Trigonal GaAsSiSe from first principles

The starting structure is a calculated one from the Alexandria database (agm005211666).

We optimised the atoms and lattice with plane-wave r2SCAN+D3(BJ) in VASP, keeping the symmetry. We then ran G0W0@HSE06 (VASP) on the result.

Computing times, on virtual CPUs of a shared Intel Xeon server
Method | k-points | One run
r2SCAN+D3(BJ) (VASP) | 9×9×4 | 74 s on 1 CPU
r2SCAN+rVV10 (VASP) | 9×9×4 | 3.3 min on 1 CPU
PBEsol0 (VASP) | 5×5×2 | 3.8 min on 1 CPU
HSE06+D3(BJ) (VASP) | 4×4×2 | 93 s on 1 CPU
G0W0@HSE06 (VASP) | 6×6×2 | 10 min on 16 CPUs
evGW@r2SCAN (VASP) | 6×6×2 | 9.3 min on 16 CPUs
One run is the wall time to compute the 4-atom cell from scratch, at fixed geometry with those k-points, plus any analysis of its bands, orbitals and charges, which differs between methods. Semilocal runs correct the energies, forces and stresses of HSE06+D3(BJ) (VASP) for a coarse k-mesh, and a single run's time leaves them out.

The G0W0@HSE06 gap is rough, as its basis and k-mesh aren't fully converged. A mobility here is the drift mobility that phonons alone allow, with no impurities, defects or alloy disorder; a Hall mobility can be 0.6 to 2 times that. It is from the Boltzmann equation at the r2SCAN+D3(BJ) geometry, with bands fitted to a separate HSE06 run and spin–orbit coupling added. The phonons and couplings are PBEsol's, as the program for them takes no meta-GGA. The phonons are adjusted to match the speeds of sound and zone-centre vibrations of r2SCAN+D3(BJ) (VASP), and PBEsol's permittivity is lowered by a rule tuned to measured ones. In tests with r2SCAN the mobility was 0.7 to 1.2 times the highest measured one for the purest crystals (Si, Ge, GaAs and InP). Across 33 crystals this ratio was typically 1.3, as it was with PBEsol, and between 0.8 and 5 in four cases out of five. A change of under about 10% can be numerical. For electrons, two kinds of valley lie so close in energy that HSE06's usual error could change the mobility greatly.

The crystal is trigonal (P3m1). Its primitive cell in POSCAR format:
GaAsSiSe
1.0
3.7157 0 0
-1.8578 3.2178 0
0 0 7.9207
Si Ga As Se
1 1 1 1
Direct
0 0 0.2878
0 0 0.9876
0.3333 0.6667 0.4217
0.6667 0.3333 0.8409

At 0 K, r2SCAN+D3(BJ) finds no imaginary vibration at the zone centre.

Property | Method and value
Band gap (eV) | r2SCAN+D3(BJ) gives 1.06, G0W0@HSE06 gives 1.66
Formation energy (eV/atom) | r2SCAN+D3(BJ) gives −0.369
Volume per atom (Å³) | r2SCAN+D3(BJ) gives 23.68
Electron mobility at 300 K (mean over directions), in cm²/(V s) | r2SCAN+D3(BJ) gives 83.2

In r2SCAN+D3(BJ) the gap is indirect; the valence edge is mainly Se p and As p. evGW@r2SCAN tends to overestimate gaps. The self-consistent evGW@r2SCAN in the program VASP gives a band gap of 1.67 eV. LDA in the program GPAW disagrees on the band gap, giving 0.29 eV. Rev-vdW-DF2 in the program Quantum ESPRESSO disagrees on the band gap, giving 0.61 eV.